Relaxed structures: PdLi

In PdLi, every Pd atom was replaced by Ca, Ni or Cu. Each began in the structure of PdLi, and the atoms and the lattice relaxed within its symmetry.

PdLi (Pm-3m), relaxed in BEEF-vdW (VASP):
{"group": "Pm-3m", "cell": {"a": 3.018}, "sites": [["Li", "1b", 0.5, 0.5, 0.5], ["Pd", "1a", 0, 0, 0]]}

PdLi (Pm-3m), relaxed in MS2 (VASP):
{"group": "Pm-3m", "cell": {"a": 2.932}, "sites": [["Li", "1b", 0.5, 0.5, 0.5], ["Pd", "1a", 0, 0, 0]]}

PdLi (Pm-3m), relaxed in HSE12s+SOC (our DFT code):
{"group": "Pm-3m", "cell": {"a": 2.977}, "sites": [["Li", "1b", 0.5, 0.5, 0.5], ["Pd", "1a", 0, 0, 0]]}

CaLi (Pm-3m), relaxed in BEEF-vdW (VASP):
{"group": "Pm-3m", "cell": {"a": 3.976}, "sites": [["Ca", "1a", 0, 0, 0], ["Li", "1b", 0.5, 0.5, 0.5]]}

CaLi (Pm-3m), relaxed in MS2 (VASP):
{"group": "Pm-3m", "cell": {"a": 3.971}, "sites": [["Ca", "1a", 0, 0, 0], ["Li", "1b", 0.5, 0.5, 0.5]]}

NiLi (Pm-3m), unstable to distortion according to a learned potential, relaxed in r2SCAN (our DFT code):
{"group": "Pm-3m", "cell": {"a": 2.782}, "sites": [["Li", "1b", 0.5, 0.5, 0.5], ["Ni", "1a", 0, 0, 0]]}

NiLi (Pm-3m), unstable to distortion according to a learned potential, relaxed in BEEF-vdW (VASP):
{"group": "Pm-3m", "cell": {"a": 2.84}, "sites": [["Li", "1b", 0.5, 0.5, 0.5], ["Ni", "1a", 0, 0, 0]]}

NiLi (Pm-3m), unstable to distortion according to a learned potential, relaxed in LDA (Quantum ESPRESSO):
{"group": "Pm-3m", "cell": {"a": 2.722}, "sites": [["Li", "1b", 0.5, 0.5, 0.5], ["Ni", "1a", 0, 0, 0]]}

NiLi (Pm-3m), unstable to distortion according to a learned potential, relaxed in MS2 (VASP):
{"group": "Pm-3m", "cell": {"a": 2.755}, "sites": [["Li", "1b", 0.5, 0.5, 0.5], ["Ni", "1a", 0, 0, 0]]}

NiLi (Pm-3m), unstable to distortion according to a learned potential, relaxed in HSE06 (our DFT code):
{"group": "Pm-3m", "cell": {"a": 2.793}, "sites": [["Li", "1b", 0.5, 0.5, 0.5], ["Ni", "1a", 0, 0, 0]]}

NiLi (Pm-3m), unstable to distortion according to a learned potential, relaxed in HSE12s+SOC (our DFT code):
{"group": "Pm-3m", "cell": {"a": 2.792}, "sites": [["Li", "1b", 0.5, 0.5, 0.5], ["Ni", "1a", 0, 0, 0]]}

CuLi (Pm-3m), unstable to distortion according to a learned potential, relaxed in r2SCAN (our DFT code):
{"group": "Pm-3m", "cell": {"a": 2.91}, "sites": [["Cu", "1a", 0, 0, 0], ["Li", "1b", 0.5, 0.5, 0.5]]}

CuLi (Pm-3m), unstable to distortion according to a learned potential, relaxed in PBEsol (our DFT code):
{"group": "Pm-3m", "cell": {"a": 2.891}, "sites": [["Cu", "1a", 0, 0, 0], ["Li", "1b", 0.5, 0.5, 0.5]]}

CuLi (Pm-3m), unstable to distortion according to a learned potential, relaxed in BEEF-vdW (VASP):
{"group": "Pm-3m", "cell": {"a": 2.977}, "sites": [["Cu", "1a", 0, 0, 0], ["Li", "1b", 0.5, 0.5, 0.5]]}

CuLi (Pm-3m), unstable to distortion according to a learned potential, relaxed in LDA (Quantum ESPRESSO):
{"group": "Pm-3m", "cell": {"a": 2.827}, "sites": [["Cu", "1a", 0, 0, 0], ["Li", "1b", 0.5, 0.5, 0.5]]}

CuLi (Pm-3m), unstable to distortion according to a learned potential, relaxed in MS2 (VASP):
{"group": "Pm-3m", "cell": {"a": 2.881}, "sites": [["Cu", "1a", 0, 0, 0], ["Li", "1b", 0.5, 0.5, 0.5]]}

CuLi (Pm-3m), unstable to distortion according to a learned potential, relaxed in HSE06 (our DFT code):
{"group": "Pm-3m", "cell": {"a": 2.969}, "sites": [["Cu", "1a", 0, 0, 0], ["Li", "1b", 0.5, 0.5, 0.5]]}

CuLi (Pm-3m), unstable to distortion according to a learned potential, relaxed in HSE12s+SOC (our DFT code):
{"group": "Pm-3m", "cell": {"a": 2.996}, "sites": [["Cu", "1a", 0, 0, 0], ["Li", "1b", 0.5, 0.5, 0.5]]}

CuLi (Pm-3m), held on the lattice of PdLi, relaxed in r2SCAN (our DFT code):
{"group": "Pm-3m", "cell": {"a": 2.96}, "sites": [["Cu", "1a", 0, 0, 0], ["Li", "1b", 0.5, 0.5, 0.5]]}

CuLi (Pm-3m), held on the lattice of PdLi, relaxed in PBEsol (our DFT code):
{"group": "Pm-3m", "cell": {"a": 2.939}, "sites": [["Cu", "1a", 0, 0, 0], ["Li", "1b", 0.5, 0.5, 0.5]]}

CuLi (Pm-3m), held on the lattice of PdLi, relaxed in BEEF-vdW (VASP):
{"group": "Pm-3m", "cell": {"a": 3.018}, "sites": [["Cu", "1a", 0, 0, 0], ["Li", "1b", 0.5, 0.5, 0.5]]}

CuLi (Pm-3m), held on the lattice of PdLi, relaxed in LDA (Quantum ESPRESSO):
{"group": "Pm-3m", "cell": {"a": 2.893}, "sites": [["Cu", "1a", 0, 0, 0], ["Li", "1b", 0.5, 0.5, 0.5]]}

CuLi (Pm-3m), held on the lattice of PdLi, relaxed in MS2 (VASP):
{"group": "Pm-3m", "cell": {"a": 2.932}, "sites": [["Cu", "1a", 0, 0, 0], ["Li", "1b", 0.5, 0.5, 0.5]]}

CuLi (Pm-3m), held on the lattice of PdLi, relaxed in HSE06 (our DFT code):
{"group": "Pm-3m", "cell": {"a": 2.975}, "sites": [["Cu", "1a", 0, 0, 0], ["Li", "1b", 0.5, 0.5, 0.5]]}

CuLi (Pm-3m), held on the lattice of PdLi, relaxed in HSE12s+SOC (our DFT code):
{"group": "Pm-3m", "cell": {"a": 2.977}, "sites": [["Cu", "1a", 0, 0, 0], ["Li", "1b", 0.5, 0.5, 0.5]]}
